Ta2NbWC4 (R3m)

The starting structure is that of TaC (Fm-3m), with 1/4 of the Ta replaced by Nb and 1/4 of the Ta replaced by W in one ordered arrangement.

The geometry is from PBEsol (VASP, 520 eV cutoff) under symmetry constraints. Values from the machine-learned potential PET-MAD-S 1.6 follow a separate relaxation.

Computing times, on virtual CPUs of a shared server
Method | k-points | One run
PBEsol (VASP) | 13×13×13 | 4.1 min on 2 CPUs
r2SCAN (VASP) | 13×13×13 | 2.5 min on 6 CPUs
PET-MAD-S 1.6 | n/a | under 1 s on 1 CPU
One run is the wall time to compute the 8-atom cell from scratch, at fixed geometry with those k-points, plus any analysis of its bands, orbitals and charges, which differs between methods.

The density of states is a broadened average over interpolated bands, and can be 20% or more from the value at the Fermi level itself. The formation energy's elemental references include diamond-cubic C. The k-mesh alone can make changes of about 3% in the density of states, so its trend here is hardly resolved.

The crystal is trigonal (R3m). Its primitive cell in extended XYZ format, in Å:
8
Lattice="-2.7067 -1.5627 0 2.7067 -1.5627 0 0.9022 1.5627 10.2021" pbc="T T T"
C 1.804 0 8.886
C 0.902 -1.563 6.434
C 0 0 3.832
C -0.902 -1.563 1.255
Nb 1.804 0 5.115
Ta 0.902 -1.563 10.174
Ta 0.902 -1.563 2.558
W 0 0 7.656

At 0 K, PET-MAD-S 1.6 finds it unstable, with imaginary vibration in a supercell of 32 atoms (down to 144i cm⁻¹).

Method | Formation energy (eV/atom) | Volume per atom (Å³) | Bulk modulus (GPa) | Density of states at E_F (states/eV per atom)
PBEsol | −0.453 | 10.79 | n/a | 0.35
PET-MAD-S 1.6 | −0.488 | 10.96 | 280 | n/a

It has no band gap in PBEsol, and the states at the Fermi level are mainly Ta d, W d and Nb d.